Monoclinic Ga2B2N2SbAs from first principles

Ga2B2N2SbAs was derived from GaAlNP (Pmn21; itself made from GaN by substitution) by replacing Al by B, then replacing P by As, then replacing 50% of the As by Sb in an ordered pattern.

r2SCAN: meta-GGA DFT (VASP), gave the structure
MACE-MPA-0: machine-learned potential, relaxed for itself

Computing times, on virtual CPUs of a shared Intel Xeon server
Method | k-points | One run
r2SCAN (VASP) | 11×6×7 | not given
rSCAN (GPAW) | 11×6×7 | 8.2 min on 8 CPUs
MACE-MPA-0 | n/a | under 1 s on 1 CPU
One run is the wall time to compute the 8-atom cell from scratch, at fixed geometry with those k-points, plus any analysis of its bands, orbitals and charges, which differs between methods.

The density of states is a broadened average over interpolated bands, and can be 20% or more from the value at the Fermi level itself.

The crystal is monoclinic (Pm). Its primitive cell in POSCAR format:
Ga2B2N2SbAs
1.0
3.3834 0 0
0 5.81 -0.0317
0 -0.0304 5.5914
N B Sb As Ga
2 2 1 1 2
Direct
0.5 0.5931 0.4108
0 0.4049 0.9046
0 0.1393 0.9462
0.5 0.8503 0.4747
0 0.0571 0.3404
0.5 0.9439 0.838
0.5 0.5605 0.0408
0 0.451 0.5445

Formation energy (eV/atom): r2SCAN gives −0.133, MACE-MPA-0 gives −0.044
Volume per atom (Å³): r2SCAN gives 13.74, MACE-MPA-0 gives 14.28
Bulk modulus (GPa): MACE-MPA-0 gives 84
Density of states within 0.4 eV of E_F (states/eV per atom): r2SCAN gives 0.05

It has no band gap in r2SCAN.

At 0 K, MACE-MPA-0 finds no imaginary vibration in a supercell of 16 atoms. Its r2SCAN energy of mixing from GaBNAs and GaBNSb in the Pmn21 structure is +31 meV/atom.